Computed properties of CaPb2 (P63/mmc)

CaPb2 was built from CaIn2 (P63/mmc) by replacing In by Pb.

Structure relaxed by PBEsol in a DFT program. Relaxed separately: the machine-learned potential SevenNet-l3i5 and r2SCAN.

Computing times, on virtual CPUs of a shared Intel Xeon (Granite Rapids) server
Method | k-points | One run
PBEsol | 9×9×5 | 22 s on 1 CPU
r2SCAN | 9×9×5 | 34 s on 1 CPU
SevenNet-l3i5 | n/a | under 1 s on 1 CPU
One run is the wall time to compute the 6-atom cell from scratch, at fixed geometry with those k-points, plus any analysis of its bands, orbitals and charges, which differs between methods.

A machine-learned potential finds that this structure, once disturbed, distorts and gains at least 18 meV per atom. The density of states is a broadened average over interpolated bands, and can be 20% or more from the value at the Fermi level itself. PBEsol: This metal's shear constants change too much with the k-mesh or smearing to give.

The crystal is hexagonal (P63/mmc). Its primitive cell in POSCAR format:
CaPb2
1.0
5.4351 0 0
-2.7175 4.7069 0
0 0 7.2331
Ca Pb
2 4
Direct
0 0 0.75
0 0 0.25
0.3333 0.6667 0.9763
0.6667 0.3333 0.4763
0.3333 0.6667 0.5237
0.6667 0.3333 0.0237

Property | Method and value
Formation energy (eV/atom) | PBEsol gives −0.340, SevenNet-l3i5 gives −0.321, r2SCAN gives −0.402
Volume per atom (Å³) | PBEsol gives 30.84, SevenNet-l3i5 gives 33.41, r2SCAN gives 32.19
Density of states within 0.4 eV of E_F (states/eV per atom) | PBEsol gives 0.46, r2SCAN gives 0.38

It has no band gap in PBEsol, and the states at the Fermi level are mainly Pb p and Ca d.

At 0 K, SevenNet-l3i5 finds almost no stiffness against one strain.